Computed properties of Mg3Te2S (Cc)

This crystal was modelled from MgTe (F-43m) by replacing 33.3% of the Te by S in an ordered pattern.

Method
We optimised the atoms and lattice with plane-wave r2SCAN in our DFT code, keeping the symmetry. We then ran TASK (VASP) on the result. For comparison we relaxed it with PBEsol (our DFT code).

Computing times, on virtual CPUs of a shared AMD EPYC server
Method | k-points | One run
r2SCAN (our DFT code) | 4×4×4 | 1.7 min on 1 CPU
PBEsol (our DFT code) | 4×4×4 | 67 s on 1 CPU
r2SCAN+D4 (our DFT code) | 4×4×4 | 54 s on 1 CPU
TASK (VASP) | 4×4×4 | not given
DD-PBE0 (VASP) | 2×2×2 | not given
HSE06 (our DFT code) | 2×2×2 | 54 s on 1 CPU
One run is the wall time to compute the 12-atom cell from scratch, at fixed geometry with those k-points, plus any analysis of its bands, orbitals and charges, which differs between methods. One run of DD-PBE0 (VASP) leaves out the run for its permittivity.

Spin-orbit coupling is left out of the properties listed below, though the crystal holds Te. The formation energy's elemental references include the S8 molecule. TASK is a meta-GGA for band gaps, whose exchange depends strongly on the kinetic energy density, with LDA correlation.

Structure
The crystal is monoclinic (Cc). Its primitive cell in POSCAR format:
Mg3Te2S
1.0
-6.1487 3.0883 -3.0883
-3.0847 -6.2052 -3.0962
-6.1695 -3.109 3.109
Mg Te S
6 4 2
Direct
0.0131 0.0341 0.9921
0.0128 0.3312 0.3052
0.9761 0.6358 0.7006
0.5131 0.9659 0.5262
0.4761 0.3642 0.8364
0.5128 0.6688 0.1363
0.6242 0.0127 0.1175
0.6239 0.3308 0.4622
0.1242 0.9873 0.6302
0.1239 0.6692 0.293
0.625 0.6557 0.7973
0.125 0.3443 0.953

Properties
Property | r2SCAN | PBEsol | TASK
Band gap (eV) | 2.95 | 2.22 | 4.19
Formation energy (eV/atom) | −1.235 | −1.003 | n/a
Volume per atom (Å³) | 29.59 | 29.25 | n/a
Mean static permittivity | 7.2 | 7.9 | n/a
Bulk modulus (GPa) | n/a | 42 | n/a

In r2SCAN the gap is direct in this ordered cell; the valence edge is mainly Te p; the conduction edge is mainly Mg s and Te s.

Stability
At 0 K, r2SCAN finds no imaginary vibration at the zone centre. Its r2SCAN energy of mixing from MgTe and MgS in the F-43m structure is +26 meV/atom.